Relaxed structures from a DFT study of interstitial F in MoTe2 (P63/mmc)

They can include metastable forms and reference structures, such as a clean host or a free molecule. Learned potentials proposed many of the starting structures, and made any amorphous part.

A periodic cell (FMo18Te36, charge +1), relaxed in DD-RSH-CAM:
55
Lattice="10.6266 0 0 5.3133 9.2029 0 0 0 14.1809" pbc="T T T"
Te 5.321 1.02 1.846
Te 8.858 1.024 1.832
Te 7.084 4.091 1.835
Te 10.632 4.089 1.834
Te 5.316 7.159 1.834
Te 8.856 7.163 1.833
Te 12.4 7.159 1.835
Te 1.766 1.018 1.851
Te 3.545 4.101 1.85
Mo 3.54 2.043 3.611
Mo 7.085 2.038 3.611
Mo 10.618 2.04 3.613
Mo 5.31 5.114 3.614
Mo 8.854 5.11 3.601
Mo 12.394 5.112 3.613
Mo 7.079 8.171 3.614
Mo 10.624 8.174 3.611
Mo 14.166 8.177 3.604
Te 1.774 1.024 5.382
Te 5.315 1.023 5.382
Te 8.855 1.018 5.383
Te 3.544 4.093 5.385
Te 7.093 4.093 5.378
Te 10.623 4.093 5.38
Te 5.308 7.162 5.385
Te 8.859 7.152 5.38
Te 12.403 7.163 5.381
Te 10.598 2.045 8.765
Te 7.109 2.054 8.766
Te 5.34 5.128 8.762
Te 12.369 5.135 8.758
Te 10.636 8.146 8.762
Te 7.072 8.153 8.764
Te 3.545 2.04 8.956
Te 8.861 5.115 9
Te 14.16 8.172 8.992
Mo 1.554 0.895 10.601
Mo 5.544 0.885 10.605
Mo 8.855 1.185 10.632
Mo 6.943 4.006 10.632
Mo 10.79 3.996 10.63
Mo 3.54 4.361 10.596
Mo 5.455 7.072 10.629
Mo 12.252 7.071 10.631
Mo 8.857 7.348 10.631
Te 3.545 2.051 11.86
Te 8.863 5.115 12.267
Te 14.161 8.169 12.275
Te 7.099 2.04 12.477
Te 10.614 2.031 12.474
Te 5.318 5.122 12.476
Te 12.388 5.126 12.486
Te 7.067 8.17 12.475
Te 10.637 8.158 12.487
F 3.522 2.098 13.782

A periodic cell (FMo18Te36, net moment 1 μB), relaxed in DD-RSH-CAM:
55
Lattice="10.6266 0 0 5.3133 9.2029 0 0 0 14.1809" pbc="T T T"
F 15.929 9.193 0.015
Te 1.789 1.039 1.78
Te 5.318 1.035 1.788
Te 8.844 1.037 1.784
Te 3.551 4.098 1.79
Te 7.084 4.096 1.787
Te 10.63 4.095 1.767
Te 5.316 7.147 1.782
Te 8.856 7.167 1.769
Te 12.401 7.166 1.769
Mo 10.626 2.04 3.533
Mo 8.858 5.116 3.54
Mo 12.388 5.115 3.538
Mo 7.074 8.187 3.533
Mo 10.622 8.177 3.539
Mo 14.172 8.183 3.536
Mo 3.549 2.051 3.563
Mo 7.073 2.054 3.566
Mo 5.314 5.104 3.568
Te 1.769 1.026 5.322
Te 5.316 1.018 5.337
Te 8.863 1.026 5.32
Te 3.535 4.1 5.336
Te 7.097 4.1 5.34
Te 10.628 4.092 5.317
Te 5.316 7.168 5.322
Te 8.854 7.164 5.316
Te 12.398 7.162 5.317
Te 8.844 5.103 8.834
Te 12.404 5.103 8.838
Te 10.624 8.184 8.837
Te 3.542 2.041 8.857
Te 7.085 2.039 8.857
Te 10.624 2.035 8.852
Te 5.312 5.111 8.856
Te 7.077 8.177 8.853
Te 14.17 8.177 8.851
Mo 1.769 1.02 10.638
Mo 5.318 1.026 10.634
Mo 8.864 1.016 10.639
Mo 3.551 4.088 10.635
Mo 7.083 4.088 10.633
Mo 10.626 4.1 10.608
Mo 8.866 7.149 10.61
Mo 5.313 7.163 10.639
Mo 12.39 7.152 10.61
Te 3.539 2.038 12.404
Te 7.084 2.037 12.405
Te 10.623 2.058 12.39
Te 5.31 5.109 12.406
Te 8.855 5.107 12.388
Te 12.389 5.107 12.385
Te 7.096 8.165 12.389
Te 10.622 8.169 12.387
Te 14.151 8.164 12.393

A periodic cell (FMo18Te36, charge -1), relaxed in DD-RSH-CAM:
55
Lattice="10.6266 0 0 5.3133 9.2029 0 0 0 14.1809" pbc="T T T"
F 15.921 9.185 0.029
Te 1.803 1.044 1.786
Te 5.318 1.04 1.8
Te 8.834 1.041 1.787
Te 3.554 4.093 1.804
Te 7.078 4.093 1.802
Te 10.629 4.094 1.78
Te 5.314 7.139 1.782
Te 8.857 7.165 1.782
Te 12.396 7.162 1.783
Mo 10.627 2.041 3.547
Mo 7.074 8.187 3.546
Mo 14.171 8.181 3.549
Mo 3.55 2.051 3.592
Mo 7.074 2.056 3.592
Mo 5.316 5.107 3.593
Mo 8.856 5.112 3.559
Mo 12.392 5.112 3.56
Mo 10.623 8.184 3.56
Te 1.766 1.024 5.333
Te 8.867 1.023 5.33
Te 10.628 4.089 5.33
Te 5.316 7.175 5.333
Te 8.851 7.165 5.327
Te 12.399 7.163 5.328
Te 5.318 1.017 5.359
Te 3.535 4.104 5.356
Te 7.099 4.103 5.359
Te 3.54 2.04 8.844
Te 7.09 2.038 8.846
Te 10.624 2.029 8.841
Te 5.312 5.116 8.843
Te 8.843 5.101 8.816
Te 12.403 5.099 8.816
Te 7.073 8.18 8.844
Te 10.621 8.186 8.814
Te 14.174 8.179 8.838
Mo 1.771 1.023 10.625
Mo 5.317 1.021 10.611
Mo 8.863 1.014 10.627
Mo 3.547 4.091 10.612
Mo 7.085 4.091 10.614
Mo 10.624 4.096 10.583
Mo 8.865 7.149 10.584
Mo 5.311 7.163 10.627
Mo 12.39 7.152 10.58
Te 3.545 2.043 12.389
Te 7.082 2.039 12.39
Te 10.626 2.064 12.388
Te 5.311 5.108 12.393
Te 8.861 5.111 12.373
Te 12.387 5.111 12.369
Te 7.107 8.162 12.385
Te 10.624 8.165 12.371
Te 14.135 8.157 12.386
